Computed properties of In3GaTe4I4 (P1)

In3GaTe4I4 was built from InTeI (C2/m) by replacing 25% of the In by Ga in an ordered pattern.

Structure relaxed by rVV10 in a DFT program. Relaxed separately: the hybrid HSE06+D3(BJ) and r2SCAN+D3(BJ).

Computing times, on virtual CPUs of a shared AMD EPYC server
Method | k-points | One run
rVV10 | 4×4×3 | 91 s on 2 CPUs
r2SCAN+D3(BJ) | 4×4×3 | 99 s on 2 CPUs
HSE06+D3(BJ) | 2×2×2 | 66 s on 2 CPUs
One run is the wall time to compute the 12-atom cell from scratch, at fixed geometry with those k-points, plus any analysis of its bands, orbitals and charges, which differs between methods. Semilocal runs correct the energies, forces and stresses of HSE06+D3(BJ) for a coarse k-mesh, and a single run's time leaves them out.

Spin-orbit coupling is left out of the properties listed below, though the crystal holds I and Te. The formation energy's elemental references include the I2 molecule. HSE06+D3(BJ): In tests on layered crystals, this functional made a layer's own lattice about 1% too small, and put the layers about 3% too close. The HSE06+D3(BJ) k-mesh is coarse, which can put its gap about 0.05 eV off. The geometry comes from the rVV10 functional, which tends to make lattice constants too large, by up to about 3%.

The crystal is triclinic (P1). Its primitive cell in extended XYZ format, in Å:
12
Lattice="-4.6345 -2.1852 -6.2815 -8.1173 2.2163 0.3027 3.4695 4.4173 -6.6019" pbc="T T T"
Ga -10.028 0.021 -5.673
In -2.007 2.222 -5.896
In 0.814 4.435 -6.973
In -7.288 2.229 -6.623
Te -7.433 0.02 -4.774
Te 0.804 2.243 -5.101
Te -2 4.491 -7.714
Te -10.091 2.154 -7.393
I -8.486 4.439 -10.529
I -4.041 2.2 -4.033
I -8.774 2.24 -1.962
I -5.282 2.213 -8.508

Property | rVV10 | HSE06+D3(BJ) | r2SCAN+D3(BJ)
Band gap (eV) | 0.78 | 1.74 | 1.36
Formation energy (eV/atom) | −0.534 | −0.623 | −0.631
Volume per atom (Å³) | 38.53 | 35.74 | 38.54
Bulk modulus (GPa) | 18 | 19 | 14
Harmonic-mean electron mass (m_e) | 0.228 | 0.423 | 0.401

In rVV10 the gap is nearly direct in this ordered cell; the valence edge is mainly I p and Te p; the conduction edge is mainly Te p and In s.

At 0 K, rVV10 finds no imaginary vibration at the zone centre. Its rVV10 energy of mixing from InTeI and GaTeI in the C2/m structure is +4 meV/atom.